Relaxed structures: MgVO3

In MgVO3, one V atom in 6 was replaced by As or Ir. All runs used one cell of 30 atoms, in which the atoms and the lattice relaxed.

MgVO3 (started in Cmcm), spin-polarized, relaxed in HSEsol:
{"group": "C2/c", "cell": {"a": 5.222, "b": 10.026, "c": 5.182, "beta": 90.01}, "sites": [["Mg", "4e", 0, 0.0751, 0.75], ["O", "4e", 0, 0.2679, 0.75], ["O", "8f", 0.2369, 0.5, 0.5], ["V", "4e", 0, 0.4302, 0.75]]}

As substituting for V in MgVO3 (Cmcm), 1 in 6, spin-polarized, relaxed in r2SCAN:
30
Lattice="-5.2587 0 5.293 2.6278 -5.0384 5.2915 2.6278 5.0384 5.2915" pbc="T T T"
Mg -0.017 0.744 2.698
O -3.872 -0.02 4
O -1.388 -0.026 4
O 1.357 0.048 4.112
V -2.632 0.694 5.327
Mg 2.614 4.282 5.316
O -0.001 -2.687 5.36
Mg -0.001 -0.753 5.36
V 2.63 0.694 5.392
O 2.631 2.338 5.391
O -3.903 0.035 6.597
O -1.359 0.048 6.607
O 1.386 -0.026 6.719
O 1.247 5.026 6.665
O 2.639 -2.365 8.035
O -2.63 -2.348 8.006
As -2.63 -0.676 8.006
V 2.631 -0.718 8.03
Mg 0.015 0.744 8.021
O -0.013 2.673 7.976
V -0.005 4.321 7.981
O 1.378 -0.012 9.346
O 3.875 0.01 9.332
O -1.358 0.035 9.416
O -0.005 -2.701 10.62
Mg 0.011 -0.756 10.695
V 2.627 0.704 10.651
O -1.389 -0.02 12.013
O 1.379 0.01 11.971
Mg -0.003 0.78 13.298

As substituting for V in MgVO3 (Cmcm), 1 in 6, spin-polarized, relaxed in PBEsol:
30
Lattice="-5.2399 0 5.3038 2.6173 -5.0691 5.3011 2.6173 5.0691 5.3011" pbc="T T T"
Mg -0.004 0.77 2.702
O -3.844 -0.044 3.998
O -1.392 -0.027 3.994
O 1.344 0.1 4.167
V -2.623 0.694 5.33
Mg 2.604 4.293 5.326
O -0.002 -2.713 5.37
Mg -0.002 -0.765 5.37
V 2.62 0.694 5.41
O 2.628 2.339 5.429
O -3.899 0.085 6.563
O -1.348 0.1 6.573
O 1.388 -0.027 6.746
O -2.622 -2.416 8.022
As -2.622 -0.73 8.022
Mg 0 0.77 8.038
O 0.008 2.704 7.976
V 0.004 4.351 7.985
O 2.606 -2.366 8.065
V 2.61 -0.718 8.056
O 1.375 -0.005 9.365
O 3.851 -0.002 9.356
O -1.345 0.085 9.48
O -0.014 -2.73 10.611
Mg 0.009 -0.776 10.715
V 2.616 0.705 10.671
O -1.4 -0.044 12.045
O 1.38 -0.002 11.986
O 3.856 -0.005 11.977
Mg -0.004 0.75 13.323

As substituting for V in MgVO3 (Cmcm), 1 in 6, spin-polarized, relaxed in HSE06:
30
Lattice="-5.269 0 5.2738 2.6333 -5.0233 5.2726 2.6333 5.0233 5.2726" pbc="T T T"
Mg -0.024 0.743 2.69
O -3.882 -0.009 3.991
O -1.392 -0.024 3.993
O 1.365 0.02 4.077
O -0.001 -2.697 5.34
Mg -0.001 -0.763 5.34
V -2.636 0.69 5.309
Mg 2.619 4.266 5.298
V 2.635 0.69 5.372
O 2.629 2.32 5.362
O -3.905 0.013 6.594
O -1.367 0.02 6.603
O 1.245 5.008 6.645
O 1.39 -0.024 6.688
O -2.635 -2.303 7.977
O 2.651 -2.344 7.996
V 2.641 -0.709 7.996
As -2.635 -0.638 7.977
Mg 0.022 0.743 7.991
O -0.02 2.679 7.957
V -0.009 4.314 7.958
O 1.387 -0.015 9.309
O 3.881 0.011 9.296
O -1.365 0.013 9.36
O 0.002 -2.703 10.591
V 2.632 0.694 10.613
Mg 0.012 -0.757 10.655
O 1.384 0.011 11.93
O -1.389 -0.009 11.963
Mg -0.002 0.806 13.25

As substituting for V in MgVO3 (Cmcm), 1 in 6, spin-polarized, relaxed in HSEsol:
30
Lattice="-5.2315 0 5.2393 2.6145 -4.9976 5.2381 2.6145 4.9976 5.2381" pbc="T T T"
Mg -0.023 0.741 2.672
O -3.853 -0.011 3.964
O -1.382 -0.026 3.966
O 1.358 0.022 4.05
O -0.001 -2.682 5.306
Mg -0.001 -0.758 5.306
V -2.617 0.684 5.273
V 2.616 0.684 5.338
O 2.612 2.308 5.33
Mg 2.601 4.243 5.263
O -3.875 0.014 6.552
O -1.36 0.022 6.561
O 1.38 -0.026 6.645
O 1.236 4.983 6.6
O -2.617 -2.292 7.925
O 2.633 -2.333 7.948
V 2.622 -0.705 7.945
As -2.617 -0.634 7.925
Mg 0.022 0.741 7.939
O -0.02 2.665 7.902
V -0.009 4.293 7.904
O 1.376 -0.014 9.249
O 3.853 0.012 9.235
O -1.359 0.014 9.299
O 0.001 -2.69 10.52
V 2.614 0.69 10.544
Mg 0.012 -0.755 10.586
O -1.38 -0.011 11.887
O 1.375 0.012 11.852
Mg -0.002 0.802 13.163

Ir substituting for V in MgVO3 (Cmcm), 1 in 6, spin-polarized, relaxed in r2SCAN:
30
Lattice="-5.024 0.3679 4.9102 3.08 -4.8897 5.1306 2.7013 5.0258 5.4495" pbc="T T T"
Mg 0.028 0.76 2.668
O -1.331 0.051 3.973
O 1.336 0.198 4.121
O 0.676 -2.475 4.868
V 2.806 0.606 5.23
V -2.485 0.985 5.17
Mg 2.635 4.196 5.481
Mg -0.147 -0.85 5.559
O 1.737 -4.748 6.42
O -3.69 0.067 6.366
O -1.096 0.658 6.515
O 1.674 -0.021 6.609
O -1.436 -1.705 6.965
O 3.125 -2.191 7.891
V 3.044 -0.542 7.942
Ir -2.319 -0.158 7.857
Mg 0.429 0.988 7.865
V 0.098 4.534 8.042
O 0.145 2.888 8.062
O -0.686 -4.42 8.911
O -0.853 0.089 9.207
O 1.867 0.33 9.19
O 4.369 0.058 9.251
O -2.208 2.608 10.096
O 0.483 -2.271 10.364
V 3.205 0.926 10.485
Mg 0.528 -0.366 10.562
O -0.863 0.701 11.611
O 1.937 0.312 11.806
Mg 0.709 1.49 12.945

Ir substituting for V in MgVO3 (Cmcm), 1 in 6, spin-polarized, relaxed in PBEsol:
30
Lattice="-5.0314 0.3529 4.9007 3.0637 -4.9102 5.1158 2.692 5.0251 5.4101" pbc="T T T"
Mg 0.029 0.775 2.642
O -1.351 0.089 3.95
O 1.3 0.168 4.104
O 0.654 -2.512 4.853
V 2.794 0.577 5.192
V -2.492 0.953 5.186
Mg 2.62 4.164 5.428
Mg -0.134 -0.867 5.536
O -3.702 0.018 6.346
O 1.715 -4.788 6.396
O -1.109 0.656 6.464
O 1.659 -0.027 6.586
O -1.436 -1.706 6.94
O 3.121 -2.193 7.826
Ir -2.339 -0.169 7.842
Mg 0.408 0.982 7.84
V 3.029 -0.544 7.886
O 0.14 2.893 8.033
V 0.088 4.54 8.004
O -0.703 -4.45 8.907
O 4.346 0.045 9.194
O -0.862 0.056 9.167
O 1.853 0.28 9.158
O -2.228 2.569 10.032
O 0.41 -2.328 10.376
V 3.181 0.889 10.434
Mg 0.504 -0.409 10.534
O -0.877 0.693 11.567
O 1.921 0.295 11.766
Mg 0.681 1.501 12.893

Ir substituting for V in MgVO3 (Cmcm), 1 in 6, spin-polarized, relaxed in r2SCAN+D3(BJ)-ATM:
30
Lattice="-4.9972 0.3812 4.8834 3.0896 -4.8672 5.1142 2.6994 5.0121 5.4472" pbc="T T T"
Mg 0.036 0.759 2.658
O -1.318 0.051 3.961
O 1.336 0.215 4.113
O 0.711 -2.449 4.827
V 2.808 0.608 5.219
V -2.465 0.992 5.153
Mg -0.129 -0.838 5.533
Mg 2.631 4.182 5.483
O -3.666 0.065 6.342
O 1.755 -4.71 6.398
O -1.077 0.672 6.495
O 1.68 -0.021 6.592
O -1.408 -1.69 6.929
Ir -2.296 -0.155 7.831
Mg 0.444 0.993 7.842
O 3.139 -2.177 7.867
V 3.052 -0.53 7.925
O 0.157 2.886 8.044
V 0.107 4.531 8.028
O -0.658 -4.377 8.877
O -0.831 0.087 9.179
O 4.378 0.054 9.236
O 1.881 0.352 9.167
O -2.171 2.623 10.053
O 0.51 -2.244 10.335
Mg 0.549 -0.344 10.538
V 3.222 0.942 10.458
O -0.833 0.736 11.576
O 1.957 0.327 11.777
Mg 0.732 1.505 12.913

Ir substituting for V in MgVO3 (Cmcm), 1 in 6, spin-polarized, relaxed in HSEsol:
30
Lattice="-5.0093 0.357 4.8856 3.0455 -4.8598 5.0874 2.6744 4.9875 5.3945" pbc="T T T"
Mg 0.018 0.758 2.649
O -1.333 0.046 3.945
O 1.334 0.194 4.085
O 0.644 -2.474 4.852
V -2.49 0.97 5.126
V 2.783 0.591 5.18
Mg 2.612 4.161 5.426
Mg -0.183 -0.861 5.532
O -3.682 0.081 6.327
O 1.703 -4.731 6.37
O 1.66 -0.016 6.55
O -1.114 0.643 6.477
O -1.468 -1.69 6.931
O 3.084 -2.17 7.828
Ir -2.326 -0.149 7.8
Mg 0.407 0.978 7.799
V 3.006 -0.54 7.873
O 0.121 2.87 7.991
V 0.081 4.496 7.971
O -0.708 -4.416 8.842
O -0.879 0.087 9.14
O 1.835 0.316 9.112
O 4.317 0.062 9.168
O -2.207 2.558 10.027
O 0.457 -2.275 10.26
V 3.157 0.905 10.397
Mg 0.5 -0.382 10.474
O -0.897 0.665 11.519
O 1.9 0.301 11.704
Mg 0.671 1.466 12.839
